Trigonal Na2SnSTe2 from first principles

Na2SnSTe2 was modelled from In2GeSTe2 (P3m1; itself made from InTe by substitution) by replacing Ge by Sn, then replacing In by Ag, then replacing Ag by Na.

The geometry is from r2SCAN (our DFT code, 500 eV cutoff) under symmetry constraints. Values from the hybrid HSE06 (our DFT code) and PBEsol (our DFT code) follow a separate relaxation.

Computing times, on virtual CPUs of a shared AMD EPYC server
Method | k-points | One run
r2SCAN (our DFT code) | 10×10×4 | 64 s on 1 CPU
r2SCAN (VASP) | 10×10×4 | not given
PBEsol (our DFT code) | 10×10×4 | 38 s on 1 CPU
MVS (VASP) | 10×10×4 | not given
r2SCAN+SOC (VASP) | 10×10×4 | not given
HSE06 (our DFT code) | 8×8×3 | 2 min on 4 CPUs
One run is the wall time to compute the 6-atom cell from scratch, at fixed geometry with those k-points, plus any analysis of its bands, orbitals and charges, which differs between methods.

A machine-learned potential finds that this structure, once disturbed, distorts and gains at least 29 meV per atom. The formation energy's elemental references include the S8 molecule. HSE06 tends to make a metal's bands too wide and its moments too large, so a GGA is often nearer to measurement. The density of states is a broadened average over interpolated bands, and can be 20% or more from the value at the Fermi level itself.

data_Na2SnSTe2
_symmetry_space_group_name_H-M 'P3m1'
_symmetry_Int_Tables_number 156
_cell_length_a 4.057
_cell_length_b 4.057
_cell_length_c 11.69
_cell_angle_alpha 90
_cell_angle_beta 90
_cell_angle_gamma 120
loop_
_atom_site_label
_atom_site_fract_x
_atom_site_fract_y
_atom_site_fract_z
S1 0.6667 0.3333 0.8515
Sn1 0 0 0.9787
Na1 0.6667 0.3333 0.3331
Na2 0.3333 0.6667 0.6937
Te1 0.3333 0.6667 0.1336
Te2 0 0 0.5094

At 0 K, r2SCAN finds no imaginary vibration at the zone centre, though PBEsol finds almost no stiffness against one strain.

Method | Formation energy (eV/atom) | Volume per atom (Å³) | Density of states at E_F (states/eV per atom) | Highest phonon at Γ (cm⁻¹)
r2SCAN | −0.646 | 27.78 | 0.52 | 232
HSE06 | −0.554 | 27.56 | 0.48 | 244
PBEsol | −0.540 | 27.05 | 0.52 | 233

It has no band gap in r2SCAN. It has none in HSE06 either. With 14×14×5 k-points in place of 10×10×4, r2SCAN gives a density of states at E_F of 0.58 states/eV per atom. Local-orbital rev-vdW-DF2 in the program CP2K has no result, as it failed a test of convergence.